Relaxed structures: Cd2STe

Biaxial strain was applied to Cd2STe in the (0001) plane. Positive strain is tensile. Indices refer to the conventional cell of the ordered crystal (P3m1). The atoms and the rest of the lattice relaxed, so that the only stress is the imposed one.

Cd2STe (P3m1), relaxed in PBE+D4 (VASP):
{"group": "P3m1", "cell": {"a": 4.37, "c": 7.189}, "sites": [["Cd", "1a", 0, 0, 0.0284], ["Cd", "1b", "1/3", "2/3", 0.4759], ["S", "1a", 0, 0, 0.3809], ["Te", "1b", "1/3", "2/3", 0.8689]]}

Cd2STe (P3m1), relaxed in LDA (CP2K):
{"group": "P3m1", "cell": {"a": 4.323, "c": 7.114}, "sites": [["Cd", "1a", 0, 0, 0.028], ["Cd", "1b", "1/3", "2/3", 0.4763], ["S", "1a", 0, 0, 0.3804], ["Te", "1b", "1/3", "2/3", 0.8692]]}

Cd2STe (P3m1), +1% biaxial strain in the (0001) plane, relaxed in PBEsol (our DFT code):
{"group": "P3m1", "cell": {"a": 4.39, "c": 7.08}, "sites": [["Cd", "1a", 0, 0, 0.0264], ["Cd", "1b", "1/3", "2/3", 0.4738], ["S", "1a", 0, 0, 0.3823], ["Te", "1b", "1/3", "2/3", 0.8715]]}

Cd2STe (P3m1), +1% biaxial strain in the (0001) plane, relaxed in r2SCAN (our DFT code):
{"group": "P3m1", "cell": {"a": 4.437, "c": 7.144}, "sites": [["Cd", "1a", 0, 0, 0.0259], ["Cd", "1b", "1/3", "2/3", 0.474], ["S", "1a", 0, 0, 0.3821], ["Te", "1b", "1/3", "2/3", 0.8721]]}

Cd2STe (P3m1), +1% biaxial strain in the (0001) plane, relaxed in LDA (CP2K):
{"group": "P3m1", "cell": {"a": 4.366, "c": 7.054}, "sites": [["Cd", "1a", 0, 0, 0.0261], ["Cd", "1b", "1/3", "2/3", 0.4745], ["S", "1a", 0, 0, 0.3821], ["Te", "1b", "1/3", "2/3", 0.8713]]}

Cd2STe (P3m1), +2% biaxial strain in the (0001) plane, relaxed in PBEsol (our DFT code):
{"group": "P3m1", "cell": {"a": 4.433, "c": 7.02}, "sites": [["Cd", "1a", 0, 0, 0.0244], ["Cd", "1b", "1/3", "2/3", 0.472], ["S", "1a", 0, 0, 0.3839], ["Te", "1b", "1/3", "2/3", 0.8736]]}

Cd2STe (P3m1), +2% biaxial strain in the (0001) plane, relaxed in r2SCAN (our DFT code):
{"group": "P3m1", "cell": {"a": 4.481, "c": 7.085}, "sites": [["Cd", "1a", 0, 0, 0.024], ["Cd", "1b", "1/3", "2/3", 0.4722], ["S", "1a", 0, 0, 0.3836], ["Te", "1b", "1/3", "2/3", 0.8741]]}

Cd2STe (P3m1), +2% biaxial strain in the (0001) plane, relaxed in LDA (CP2K):
{"group": "P3m1", "cell": {"a": 4.409, "c": 6.994}, "sites": [["Cd", "1a", 0, 0, 0.0242], ["Cd", "1b", "1/3", "2/3", 0.4727], ["S", "1a", 0, 0, 0.3838], ["Te", "1b", "1/3", "2/3", 0.8733]]}

Cd2STe (P3m1), +3% biaxial strain in the (0001) plane, relaxed in PBEsol (our DFT code):
{"group": "P3m1", "cell": {"a": 4.477, "c": 6.96}, "sites": [["Cd", "1a", 0, 0, 0.0226], ["Cd", "1b", "1/3", "2/3", 0.4702], ["S", "1a", 0, 0, 0.3856], ["Te", "1b", "1/3", "2/3", 0.8757]]}

Cd2STe (P3m1), +3% biaxial strain in the (0001) plane, relaxed in PBE+D4 (VASP):
{"group": "P3m1", "cell": {"a": 4.502, "c": 7.004}, "sites": [["Cd", "1a", 0, 0, 0.0226], ["Cd", "1b", "1/3", "2/3", 0.4699], ["S", "1a", 0, 0, 0.3863], ["Te", "1b", "1/3", "2/3", 0.8752]]}

Cd2STe (P3m1), +3% biaxial strain in the (0001) plane, relaxed in r2SCAN (our DFT code):
{"group": "P3m1", "cell": {"a": 4.525, "c": 7.026}, "sites": [["Cd", "1a", 0, 0, 0.0222], ["Cd", "1b", "1/3", "2/3", 0.4705], ["S", "1a", 0, 0, 0.3852], ["Te", "1b", "1/3", "2/3", 0.8762]]}

Cd2STe (P3m1), +3% biaxial strain in the (0001) plane, relaxed in LDA (CP2K):
{"group": "P3m1", "cell": {"a": 4.453, "c": 6.934}, "sites": [["Cd", "1a", 0, 0, 0.0222], ["Cd", "1b", "1/3", "2/3", 0.471], ["S", "1a", 0, 0, 0.3854], ["Te", "1b", "1/3", "2/3", 0.8754]]}

Cd2STe (P3m1), +3% biaxial strain in the (0001) plane, other dimensions held, relaxed in PBEsol (our DFT code):
{"group": "P3m1", "cell": {"a": 4.477, "c": 7.142}, "sites": [["Cd", "1a", 0, 0, 0.0245], ["Cd", "1b", "1/3", "2/3", 0.4744], ["S", "1a", 0, 0, 0.3813], ["Te", "1b", "1/3", "2/3", 0.8738]]}

Cd2STe (P3m1), +3% biaxial strain in the (0001) plane, other dimensions held, relaxed in r2SCAN (our DFT code):
{"group": "P3m1", "cell": {"a": 4.525, "c": 7.204}, "sites": [["Cd", "1a", 0, 0, 0.0241], ["Cd", "1b", "1/3", "2/3", 0.4744], ["S", "1a", 0, 0, 0.3812], ["Te", "1b", "1/3", "2/3", 0.8742]]}

Cd2STe (P3m1), +3% biaxial strain in the (0001) plane, other dimensions held, relaxed in LDA (CP2K):
{"group": "P3m1", "cell": {"a": 4.453, "c": 7.114}, "sites": [["Cd", "1a", 0, 0, 0.0243], ["Cd", "1b", "1/3", "2/3", 0.4748], ["S", "1a", 0, 0, 0.3813], ["Te", "1b", "1/3", "2/3", 0.8736]]}
